Computed properties of Rb4Mg2IClBr6 (C2/m)

This crystal was modelled from Rb2MgClBr3 (Immm) by replacing 50% of the Cl by I in an ordered pattern.

How was it computed?
The geometry is from HSE06 (VASP, 450 eV cutoff) under symmetry constraints. Single-point runs followed with G0W0@HSE06 (VASP).

Computing times, on virtual CPUs of a shared Intel Xeon server
Method | k-points | One run
HSE06 (VASP) | 2×2×2 | 4.9 min on 6 CPUs
r2SCAN (VASP) | 4×4×4 | 3.1 min on 8 CPUs
LAK (VASP) | 4×4×4 | 11 min on 2 CPUs
LC-ωPBE (VASP) | 2×2×2 | 5.3 min on 4 CPUs
G0W0@HSE06 (VASP) | 2×1×2 | 24 min on 16 CPUs
evGW0@r2SCAN (VASP) | 2×1×2 | 10 min on 12 CPUs
One run is the wall time to compute the 14-atom cell from scratch, at fixed geometry with those k-points, plus any analysis of its bands, orbitals and charges, which differs between methods. Semilocal runs correct the energies, forces and stresses of HSE06 (VASP) for a coarse k-mesh, and a single run's time leaves them out.

The G0W0@HSE06 gap is rough, as its basis and k-mesh aren't fully converged. Spin-orbit coupling is left out of the properties listed below, though the crystal holds I. The formation energy's elemental references include the Br2 molecule and the I2 molecule. The HSE06 k-mesh is coarse, which can put its gap about 0.05 eV off.

Where are the atoms?
The crystal is monoclinic (C2/m). Its primitive cell in POSCAR format:
Rb4Mg2IClBr6
1.0
5.447 5.4052 0
5.4441 -5.4022 0
-2.7235 -2.7026 -8.4923
Mg I Cl Br Rb
2 1 1 6 4
Direct
0.0185 0.0178 0
0.4815 0.4822 0
0.75 0.75 0
0.25 0.25 0
0.25 0.75 0
0.75 0.25 0
0.3245 0.4827 0.6882
0.8637 0.0173 0.6882
0.1755 0.0173 0.3118
0.6363 0.4827 0.3118
0.152 0.4887 0.2826
0.6306 0.0113 0.2826
0.348 0.0113 0.7174
0.8694 0.4887 0.7174

What does the calculation predict?
Property | HSE06 | G0W0@HSE06
Band gap (eV) | 4.35 | 5.80
Formation energy (eV/atom) | −1.811 | n/a
Volume per atom (Å³) | 35.70 | n/a

In HSE06 the gap is direct in this ordered cell; the valence edge is mainly I p and Br p; the conduction edge is mainly Mg s and Br s. The self-consistent evGW0@r2SCAN in the program VASP gives a band gap of 5.91 eV. LC-ωPBE typically makes a semiconductor's gap 4.5 eV too wide. The hybrid LC-ωPBE in the program VASP disagrees on the band gap, giving 9.47 eV.

What is known of its stability?
At 0 K, the machine-learned potential PET-OMAD-S finds a vibration that is very soft or unstable.